Relaxed structures: NaF

Biaxial strain was applied to NaF in the (111) plane. Positive strain is tensile. The atoms and the rest of the lattice relaxed, so that the only stress is the imposed one.

NaF (Fm-3m), relaxed in r2SCAN (VASP):
{"group": "Fm-3m", "cell": {"a": 4.582}, "sites": [["F", "4b", 0, 0, 0.5], ["Na", "4a", 0, 0, 0]]}

NaF (Fm-3m), relaxed in PBEsol+D3 (SIESTA):
{"group": "Fm-3m", "cell": {"a": 4.602}, "sites": [["F", "4b", 0, 0, 0.5], ["Na", "4a", 0, 0, 0]]}

NaF (Fm-3m), -3% biaxial strain in the (111) plane, relaxed in r2SCAN (VASP):
{"group": "R-3m", "cell": {"a": 3.143, "c": 8.113}, "sites": [["F", "3b", 0, 0, 0.5], ["Na", "3a", 0, 0, 0]]}

NaF (Fm-3m), -3% biaxial strain in the (111) plane, relaxed in PBEsol (Quantum ESPRESSO):
{"group": "R-3m", "cell": {"a": 3.17, "c": 8.177}, "sites": [["F", "3b", 0, 0, 0.5], ["Na", "3a", 0, 0, 0]]}

NaF (Fm-3m), -3% biaxial strain in the (111) plane, relaxed in LDA (GPAW):
{"group": "R-3m", "cell": {"a": 3.097, "c": 8.017}, "sites": [["F", "3b", 0, 0, 0.5], ["Na", "3a", 0, 0, 0]]}

NaF (Fm-3m), -3% biaxial strain in the (111) plane, relaxed in PBEsol+D3 (SIESTA):
{"group": "R-3m", "cell": {"a": 3.157, "c": 8.143}, "sites": [["F", "3b", 0, 0, 0.5], ["Na", "3a", 0, 0, 0]]}

NaF (Fm-3m), -1.5% biaxial strain in the (111) plane, relaxed in r2SCAN (VASP):
{"group": "R-3m", "cell": {"a": 3.191, "c": 8.019}, "sites": [["F", "3b", 0, 0, 0.5], ["Na", "3a", 0, 0, 0]]}

NaF (Fm-3m), -1.5% biaxial strain in the (111) plane, relaxed in PBEsol (Quantum ESPRESSO):
{"group": "R-3m", "cell": {"a": 3.219, "c": 8.091}, "sites": [["F", "3b", 0, 0, 0.5], ["Na", "3a", 0, 0, 0]]}

NaF (Fm-3m), -1.5% biaxial strain in the (111) plane, relaxed in LDA (GPAW):
{"group": "R-3m", "cell": {"a": 3.144, "c": 7.92}, "sites": [["F", "3b", 0, 0, 0.5], ["Na", "3a", 0, 0, 0]]}

NaF (Fm-3m), -1.5% biaxial strain in the (111) plane, relaxed in PBEsol+D3 (SIESTA):
{"group": "R-3m", "cell": {"a": 3.205, "c": 8.062}, "sites": [["F", "3b", 0, 0, 0.5], ["Na", "3a", 0, 0, 0]]}

NaF (Fm-3m), +1.5% biaxial strain in the (111) plane, relaxed in r2SCAN (VASP):
{"group": "R-3m", "cell": {"a": 3.289, "c": 7.837}, "sites": [["F", "3b", 0, 0, 0.5], ["Na", "3a", 0, 0, 0]]}

NaF (Fm-3m), +1.5% biaxial strain in the (111) plane, relaxed in LDA (GPAW):
{"group": "R-3m", "cell": {"a": 3.24, "c": 7.717}, "sites": [["F", "3b", 0, 0, 0.5], ["Na", "3a", 0, 0, 0]]}

NaF (Fm-3m), +1.5% biaxial strain in the (111) plane, relaxed in PBEsol+D3 (SIESTA):
{"group": "R-3m", "cell": {"a": 3.303, "c": 7.875}, "sites": [["F", "3b", 0, 0, 0.5], ["Na", "3a", 0, 0, 0]]}

NaF (Fm-3m), +3% biaxial strain in the (111) plane, relaxed in r2SCAN (VASP):
{"group": "R-3m", "cell": {"a": 3.337, "c": 7.732}, "sites": [["F", "3b", 0, 0, 0.5], ["Na", "3a", 0, 0, 0]]}

NaF (Fm-3m), +3% biaxial strain in the (111) plane, relaxed in PBEsol (Quantum ESPRESSO):
{"group": "R-3m", "cell": {"a": 3.366, "c": 7.826}, "sites": [["F", "3b", 0, 0, 0.5], ["Na", "3a", 0, 0, 0]]}

NaF (Fm-3m), +3% biaxial strain in the (111) plane, relaxed in LDA (GPAW):
{"group": "R-3m", "cell": {"a": 3.288, "c": 7.612}, "sites": [["F", "3b", 0, 0, 0.5], ["Na", "3a", 0, 0, 0]]}

NaF (Fm-3m), +3% biaxial strain in the (111) plane, relaxed in PBEsol+D3 (SIESTA):
{"group": "R-3m", "cell": {"a": 3.352, "c": 7.787}, "sites": [["F", "3b", 0, 0, 0.5], ["Na", "3a", 0, 0, 0]]}

NaF (Fm-3m), +3% biaxial strain in the (111) plane, other dimensions held, relaxed in r2SCAN (VASP):
{"group": "R-3m", "cell": {"a": 3.337, "c": 7.936}, "sites": [["F", "3b", 0, 0, 0.5], ["Na", "3a", 0, 0, 0]]}

NaF (Fm-3m), +3% biaxial strain in the (111) plane, other dimensions held, relaxed in PBEsol (Quantum ESPRESSO):
{"group": "R-3m", "cell": {"a": 3.366, "c": 8.004}, "sites": [["F", "3b", 0, 0, 0.5], ["Na", "3a", 0, 0, 0]]}

NaF (Fm-3m), +3% biaxial strain in the (111) plane, other dimensions held, relaxed in LDA (GPAW):
{"group": "R-3m", "cell": {"a": 3.288, "c": 7.82}, "sites": [["F", "3b", 0, 0, 0.5], ["Na", "3a", 0, 0, 0]]}

NaF (Fm-3m), +3% biaxial strain in the (111) plane, other dimensions held, relaxed in PBEsol+D3 (SIESTA):
{"group": "R-3m", "cell": {"a": 3.352, "c": 7.971}, "sites": [["F", "3b", 0, 0, 0.5], ["Na", "3a", 0, 0, 0]]}
